Fe6CoPt (Amm2)

This crystal was derived from Fe6CoNi (Amm2; itself made from Fe by substitution) by replacing Ni by Pt.

PBEsol: plane-wave DFT (VASP), gave the structure
PET-OMat-S: machine-learned potential, relaxed for itself
SCAN: meta-GGA DFT (VASP), at the PBEsol geometry

Computing times, on virtual CPUs of a shared server
Method | k-points | One run
PBEsol (VASP) | 9×8×8 | 2.9 min on 6 CPUs
SCAN (VASP) | 9×8×8 | 8.2 min on 12 CPUs
PET-OMat-S | n/a | under 1 s on 1 CPU
One run is the wall time to compute the 8-atom cell from scratch, at fixed geometry with those k-points, plus any analysis of its bands, orbitals and charges, which differs between methods.

The density of states is a broadened average over interpolated bands, and can be 20% or more from the value at the Fermi level itself. Bulk Fe6CoPt was computed with parallel spins. At its relaxed geometry under PBEsol, the lower of two antiparallel starts ends about 95 meV per magnetic atom higher, and no other order was tried.

data_Fe6CoPt
_symmetry_space_group_name_H-M 'Amm2'
_symmetry_Int_Tables_number 38
_cell_length_a 4.034
_cell_length_b 5.768
_cell_length_c 8.114
_cell_angle_alpha 90
_cell_angle_beta 90
_cell_angle_gamma 90
loop_
_atom_site_label
_atom_site_fract_x
_atom_site_fract_y
_atom_site_fract_z
Fe1 0 0 0.0002
Fe2 0 0.2499 0.2504
Fe3 0.5 0.267 0.4996
Fe4 0.5 0 0.7472
Co1 0.5 0 0.253
Pt1 0 0 0.4997

Property | PBEsol | PET-OMat-S | SCAN
Formation energy (eV/atom) | −0.022 | −0.053 | n/a
Spin moment per atom (μB) | 2.26 | n/a | 2.38
Volume per atom (Å³) | 11.80 | 12.35 | n/a
Bulk modulus (GPa) | n/a | 168 | n/a
Density of states at E_F (states/eV per atom) | 0.64 | n/a | 0.34

It has no band gap in PBEsol, and the states at the Fermi level are mainly Fe d.

At 0 K, PET-OMat-S finds no imaginary vibration in a supercell of 64 atoms.